Relaxed structures: BaO2F

One point defect at a time was put into BaO2F: O vacancy (5-fold site); F vacancy; F interstitial. The perfect cell has 32 atoms. Its lattice was held, and the atoms relaxed.

A neutral O vacancy (5-fold site) in BaO2F (R3m), 32-atom cell, relaxed in r2SCAN:
{"group": "R3m", "cell": {"a": 9.535, "c": 18.921}, "sites": [["Ba", "3a", 0, 0, 0.0009], ["Ba", "3a", 0, 0, 0.5079], ["Ba", "9b", 0.0084, 0.5042, 0.4947], ["Ba", "9b", 0.0307, 0.5153, 0.0018], ["F", "3a", 0, 0, 0.1375], ["F", "3a", 0, 0, 0.644], ["F", "9b", 0.1682, 0.3363, 0.4689], ["F", "9b", 0.1719, 0.3438, 0.9623], ["O", "3a", 0, 0, 0.3726], ["O", "3a", 0, 0, 0.7926], ["O", "3a", 0, 0, 0.863], ["O", "9b", 0.0013, 0.5006, 0.282], ["O", "9b", 0.0047, 0.5024, 0.7817], ["O", "9b", 0.0079, 0.5039, 0.8515], ["O", "9b", 0.1676, 0.3351, 0.6847]]}

A neutral O vacancy (5-fold site) in BaO2F (R3m), 32-atom cell, relaxed in PBEsol:
{"group": "R3m", "cell": {"a": 9.445, "c": 18.747}, "sites": [["Ba", "3a", 0, 0, 0.0008], ["Ba", "3a", 0, 0, 0.5075], ["Ba", "9b", 0.0081, 0.5041, 0.4943], ["Ba", "9b", 0.0325, 0.5162, 0.0015], ["F", "3a", 0, 0, 0.1369], ["F", "3a", 0, 0, 0.6433], ["F", "9b", 0.1683, 0.3366, 0.4684], ["F", "9b", 0.1723, 0.3446, 0.9619], ["O", "3a", 0, 0, 0.3722], ["O", "3a", 0, 0, 0.793], ["O", "3a", 0, 0, 0.8639], ["O", "9b", 0.0005, 0.5003, 0.2819], ["O", "9b", 0.0045, 0.5023, 0.7822], ["O", "9b", 0.0079, 0.5039, 0.8526], ["O", "9b", 0.1678, 0.3355, 0.6851]]}

A neutral F vacancy in BaO2F (R3m), 32-atom cell, relaxed in r2SCAN:
{"group": "R3m", "cell": {"a": 9.535, "c": 18.921}, "sites": [["Ba", "3a", 0, 0, 0.0096], ["Ba", "3a", 0, 0, 0.498], ["Ba", "9b", 0.0266, 0.5133, 0.5057], ["Ba", "9b", 0.1684, 0.3368, 0.3297], ["F", "3a", 0, 0, 0.6296], ["F", "9b", 0.0309, 0.5154, 0.1317], ["F", "9b", 0.1667, 0.3333, 0.9753], ["O", "3a", 0, 0, 0.2719], ["O", "3a", 0, 0, 0.3414], ["O", "3a", 0, 0, 0.7952], ["O", "3a", 0, 0, 0.8699], ["O", "9b", 0.0024, 0.5012, 0.2848], ["O", "9b", 0.0073, 0.5037, 0.3558], ["O", "9b", 0.0568, 0.5284, 0.8594], ["O", "9b", 0.1091, 0.2183, 0.1269]]}

A neutral F vacancy in BaO2F (R3m), 32-atom cell, relaxed in PBEsol:
{"group": "R3m", "cell": {"a": 9.445, "c": 18.747}, "sites": [["Ba", "3a", 0, 0, 0.0097], ["Ba", "3a", 0, 0, 0.4972], ["Ba", "9b", 0.0263, 0.5132, 0.5053], ["Ba", "9b", 0.1682, 0.3365, 0.3292], ["F", "3a", 0, 0, 0.6286], ["F", "9b", 0.031, 0.5155, 0.1312], ["F", "9b", 0.1667, 0.3334, 0.9745], ["O", "3a", 0, 0, 0.2723], ["O", "3a", 0, 0, 0.3425], ["O", "3a", 0, 0, 0.7961], ["O", "3a", 0, 0, 0.871], ["O", "9b", 0.0019, 0.5009, 0.2856], ["O", "9b", 0.0072, 0.5036, 0.357], ["O", "9b", 0.0557, 0.5279, 0.8594], ["O", "9b", 0.1097, 0.2195, 0.1263]]}

A neutral F interstitial in BaO2F (R3m), 32-atom cell, relaxed in r2SCAN:
33
Lattice="4.7676 -2.7526 -6.307 -4.7676 -2.7526 -6.307 0 5.5052 -6.307" pbc="T T T"
O 0.024 0.035 -16.277
O 0.044 0.095 -14.958
O -2.504 1.292 -13.217
O 0.106 -2.754 -13.109
O 2.456 1.394 -13.131
Ba -2.189 -1.431 -12.689
F 0.038 0.072 -12.207
O -2.459 1.328 -11.896
O 0.111 -2.757 -11.756
O 2.418 1.417 -11.838
F 0.032 2.795 -10.448
O -2.242 -1.397 -10.009
O 2.424 -1.32 -9.969
Ba 0.061 0.249 -9.669
Ba -4.652 -0.003 -9.425
F 0.115 -2.752 -9.15
F -2.326 1.384 -8.985
F 2.437 1.407 -8.978
O -2.198 -1.424 -8.689
O 2.38 -1.369 -8.651
O -0.635 3.179 -7.958
O 0.421 2.565 -7.712
O 0.063 0.232 -6.911
Ba -0.052 -2.666 -6.668
Ba -4.755 -2.676 -6.374
Ba -2.391 1.417 -6.373
F -2.287 -1.373 -5.962
F 2.391 -1.356 -5.901
O 0.054 0.181 -5.591
F -0.22 2.938 -5.494
Ba 2.247 -1.463 -3.363
Ba -2.323 -1.349 -3.443
F 0.074 0.037 -2.679
